Trigonal LiIrBi2O6 from first principles

The starting structure is a calculated one from the Alexandria database (agm004950866).

The geometry is from r2SCAN (our DFT code, 500 eV cutoff) under symmetry constraints. Values from PBEsol (our DFT code), the machine-learned potential MACE-MPA-0 and r2SCAN+rVV10 (our DFT code) follow a separate relaxation.

Computing times, on virtual CPUs of a shared AMD EPYC server
Method | k-points | One run
r2SCAN (our DFT code) | 7×7×7 | 77 s on 1 CPU
PBEsol (our DFT code) | 7×7×7 | 50 s on 1 CPU
r2SCAN+rVV10 (our DFT code) | 7×7×7 | 46 s on 1 CPU
TM (VASP) | 7×7×7 | not given
HSE06 (VASP) | 4×4×4 | not given
MACE-MPA-0 | n/a | under 1 s on 1 CPU
One run is the wall time to compute the 10-atom cell from scratch, at fixed geometry with those k-points, plus any analysis of its bands, orbitals and charges, which differs between methods.

The density of states is a broadened average over interpolated bands, and can be 20% or more from the value at the Fermi level itself.

Property | r2SCAN | PBEsol | MACE-MPA-0 | r2SCAN+rVV10
Formation energy (eV/atom) | −1.255 | −1.230 | −1.331 | −1.309
Volume per atom (Å³) | 12.63 | 12.50 | 13.25 | 12.33
Bulk modulus (GPa) | n/a | 72 | 39 | n/a
Density of states within 0.4 eV of E_F (states/eV per atom) | 0.44 | 0.47 | n/a | 0.45
Shear modulus (GPa) | n/a | 39 | 27 | n/a
Debye temperature from elasticity (K) | n/a | 290 | 242 | n/a

It has no band gap in r2SCAN, and the states at the Fermi level are mainly O p and Ir d. The hybrid HSE06 in our DFT code has no result, as it relaxes the crystal to another structure.

At 0 K, r2SCAN finds no imaginary vibration at the zone centre.

The crystal is trigonal (R3). Its primitive cell in extended XYZ format, in Å:
10
Lattice="2.8007 1.617 4.6476 -2.8007 1.617 4.6476 0 -3.234 4.6476" pbc="T T T"
Li 0 0 13.903
O 0.543 -1.453 5.417
O -1.53 0.256 5.417
O 0.987 1.197 5.417
O -1.153 -1.256 7.648
O -0.511 1.627 7.648
O 1.665 -0.371 7.648
Ir 0 0 6.644
Bi 0 0 10.734
Bi 0 0 3.622